Zr3Te2Se (R32)

Zr3Te2Se was built from ZrTe (P-6m2) by replacing 33.3% of the Te by Se in an ordered pattern.

r2SCAN: meta-GGA DFT (our DFT code), gave the structure
HSE06: hybrid DFT (our DFT code), relaxed for itself
PBEsol: plane-wave DFT (our DFT code), relaxed for itself
SevenNet-0: machine-learned potential, relaxed for itself

Computing times, on virtual CPUs of a shared AMD EPYC server
Method | k-points | One run
r2SCAN (our DFT code) | 7×7×7 | 53 s on 1 CPU
r2SCAN (VASP) | 7×7×7 | not given
PBEsol (our DFT code) | 7×7×7 | 30 s on 1 CPU
r2SCAN+rVV10 (our DFT code) | 7×7×7 | 34 s on 1 CPU
rMS-RPBEl (VASP) | 7×7×7 | not given
HISS (our DFT code) | 7×7×7 | 69 s on 6 CPUs
HSE06 (our DFT code) | 7×7×7 | 69 s on 6 CPUs
SevenNet-0 | n/a | under 1 s on 1 CPU
One run is the wall time to compute the 6-atom cell from scratch, at fixed geometry with those k-points, plus any analysis of its bands, orbitals and charges, which differs between methods.

{"space_group": "R32 (No. 155, hexagonal axes)", "abc_angstrom": [6.473, 6.473, 11.379], "angles": [90, 90, 120], "sites": [["Zr", "9e", 0, 0.654, 0.5], ["Se", "3a", 0, 0, 0], ["Te", "6c", 0, 0, 0.3379]]}

Zr has 2 Se at 2.84 and 4 Te at 2.88 to 2.90 Å.

Property | r2SCAN | HSE06 | PBEsol | SevenNet-0
Formation energy (eV/atom) | −1.174 | −1.214 | −1.114 | −0.933
Volume per atom (Å³) | 22.94 | 22.45 | 22.05 | 23.11
Bulk modulus (GPa) | n/a | 112 | 112 | 96
Shear modulus (GPa) | n/a | 68 | 67 | 37
Debye temperature from elasticity (K) | n/a | 352 | 349 | 265

It has no band gap in r2SCAN. It has none in HISS or HSE06 either.

At 0 K, r2SCAN finds no imaginary vibration at the zone centre. Its r2SCAN energy of mixing from ZrTe and ZrSe in the P-6m2 structure is +44 meV/atom.